Relaxed structures: YZnGa

The crystal structure of YZnGa was changed from P63/mmc to P-6m2 or Imm2. The composition was held, and the atoms and the lattice relaxed within each structure's symmetry.

YZnGa (P63/mmc), unstable to distortion according to a learned potential, relaxed in PBEsol (GPAW):
{"group": "P6_3/mmc", "cell": {"a": 4.339, "c": 7.174}, "sites": [["Ga", "2d", "1/3", "2/3", 0.75], ["Y", "2a", 0, 0, 0], ["Zn", "2c", "1/3", "2/3", 0.25]]}

YZnGa (P63/mmc), unstable to distortion according to a learned potential, relaxed in BEEF-vdW (VASP):
{"group": "P6_3/mmc", "cell": {"a": 4.418, "c": 7.289}, "sites": [["Ga", "2d", "1/3", "2/3", 0.75], ["Y", "2a", 0, 0, 0], ["Zn", "2c", "1/3", "2/3", 0.25]]}

YZnGa (P63/mmc), unstable to distortion according to a learned potential, relaxed in r2SCAN (VASP):
{"group": "P6_3/mmc", "cell": {"a": 4.346, "c": 7.365}, "sites": [["Ga", "2d", "1/3", "2/3", 0.75], ["Y", "2a", 0, 0, 0], ["Zn", "2c", "1/3", "2/3", 0.25]]}

YZnGa (P-6m2), unstable to distortion according to a learned potential, relaxed in BEEF-vdW (VASP):
{"group": "P-6m2", "cell": {"a": 4.43, "c": 3.613}, "sites": [["Ga", "1d", "1/3", "2/3", 0.5], ["Y", "1e", "2/3", "1/3", 0], ["Zn", "1b", 0, 0, 0.5]]}

YZnGa (P-6m2), unstable to distortion according to a learned potential, relaxed in r2SCAN (VASP):
{"group": "P-6m2", "cell": {"a": 4.348, "c": 3.671}, "sites": [["Ga", "1d", "1/3", "2/3", 0.5], ["Y", "1e", "2/3", "1/3", 0], ["Zn", "1b", 0, 0, 0.5]]}
